Relaxed structures: Ga3As2Bi

Films of Ga3As2Bi with (100) faces were cut to different thicknesses. Each has the bulk's composition, and bare surfaces. Indices refer to the conventional cell of the ordered crystal (I-4m2). On the cubic axes of the simpler crystal in which As and Bi aren't told apart, (100) is of the type {110}. The in-plane lattice was held at the bulk's, and all atoms relaxed.

The (100) surface of Ga3As2Bi (I-4m2), 4.2 Å film, relaxed in PBE (VASP):
12
Lattice="4.2316 0 0 0 17.9421 0 0 0 15.1163" pbc="T T F"
Bi 0 4.138 5.349
As 0 10.506 6.567
Ga 2.116 3.091 6.688
As 0 16.064 6.957
Ga 0 6.216 7.137
Ga 2.116 9.327 7.212
Ga 0 0.356 7.904
Ga 2.116 15.187 7.979
As 2.116 7.093 8.16
Ga 0 12.062 8.429
As 2.116 1.535 8.549
Bi 2.116 13.109 9.767

The (100) surface of Ga3As2Bi (I-4m2), 6.3 Å film, relaxed in PBE (VASP):
18
Lattice="4.2316 0 0 0 17.9421 0 0 0 17.2326" pbc="T T F"
Bi 0 4.55 6.064
As 0 10.282 6.328
As 0 16.7 6.348
Ga 2.116 3.11 6.921
Ga 2.116 15.48 6.936
Ga 2.116 9.069 6.964
As 2.116 1.308 8.616
Ga 0 5.743 8.616
As 2.116 7.221 8.616
Ga 0 11.24 8.616
Bi 2.116 13.242 8.616
Ga 0 17.8 8.616
Ga 2.116 3.11 10.312
Ga 2.116 9.069 10.268
Ga 2.116 15.48 10.296
As 0 10.282 10.904
As 0 16.7 10.885
Bi 0 4.55 11.169

The (100) surface of Ga3As2Bi (I-4m2), 8.5 Å film, relaxed in PBE (VASP):
24
Lattice="4.2316 0 0 0 17.9421 0 0 0 19.3489" pbc="T T F"
Bi 0 4.426 6.169
As 0 10.209 6.215
As 0 16.846 6.358
Ga 2.116 15.596 6.858
Ga 2.116 9.108 7.008
Ga 2.116 3.106 7.215
Ga 0 11.615 8.28
Bi 2.116 13.344 8.427
Ga 0 5.89 8.549
As 2.116 7.314 8.702
Ga 0 17.855 8.654
As 2.116 1.315 8.903
As 0 10.286 10.446
As 0 16.285 10.647
Ga 2.116 8.884 10.695
Ga 2.116 14.861 10.8
Bi 0 4.373 10.922
Ga 2.116 2.644 11.069
Ga 0 12.077 12.134
Ga 0 0.137 12.341
Ga 0 6.625 12.491
As 2.116 7.875 12.991
As 2.116 1.238 13.134
Bi 2.116 13.397 13.18
